Crystal record: Li2CaAsP (Cm)

This crystal was built from Li2BaAs2 (I4/mmm) by replacing 50% of the As by P in an ordered pattern, then replacing Ba by Ca, then rearranging the P and As atoms into a pattern of space group Cm.

Method
The geometry is from r2SCAN (VASP, 520 eV cutoff) under symmetry constraints. Values from PBEsol (GPAW) follow a separate relaxation.

Computing times, on virtual CPUs of a shared Intel Xeon server
Method | k-points | One run
r2SCAN (VASP) | 7×7×7 | not given
r2SCAN (GPAW) | 7×7×7 | 27 min on 8 CPUs
PBEsol (GPAW) | 7×7×7 | 9.8 min on 8 CPUs
TASK (VASP) | 7×7×7 | not given
HSE06 (VASP) | 6×6×6 | not given
One run is the wall time to compute the 15-atom cell from scratch, at fixed geometry with those k-points, plus any analysis of its bands, orbitals and charges, which differs between methods. HSE06 (VASP) takes its exact exchange from every second k-point along each axis.

The formation energy's elemental references include orthorhombic P. The density of states is a broadened average over interpolated bands, and can be 20% or more from the value at the Fermi level itself. The k-mesh alone can make changes of about 3% in the density of states, so its trend here is hardly resolved.

Properties
Property | Method and value
Formation energy (eV/atom) | r2SCAN gives −0.956, PBEsol gives −0.813
Volume per atom (Å³) | r2SCAN gives 18.04, PBEsol gives 17.87
Density of states within 0.4 eV of E_F (states/eV per atom) | r2SCAN gives 0.11, PBEsol gives 0.20

It has no band gap in r2SCAN, and the states at the Fermi level are mainly As p and P p. TASK in the program VASP disagrees on the band gap, giving 0.39 eV.

Stability
At 0 K, the machine-learned potential PET-OMat-S finds no imaginary vibration in a supercell of 60 atoms.

Structure
The crystal is monoclinic (Cm). Its primitive cell in extended XYZ format, in Å:
15
Lattice="-4.1182 4.1183 0 2.0549 -2.0633 -5.3078 -8.2477 -4.1292 -0.0097" pbc="T T T"
Li -6.234 -4.133 -2.616
Li -2.003 0.04 -2.634
Li -6.192 -0.063 -2.612
Li -8.251 -2.116 -2.616
Li -4.078 2.115 -2.634
Li -4.181 -2.073 -2.612
P -6.212 -2.093 -1.173
P -10.298 -2.061 -1.12
P -8.241 -4.123 -4.162
As -6.185 2.051 -1.215
As -4.104 0.014 -4.046
As -4.14 -4.14 -4.104
Ca -10.297 -2.06 -5.286
Ca -2.046 -2.046 -5.282
Ca -6.218 -2.099 -5.311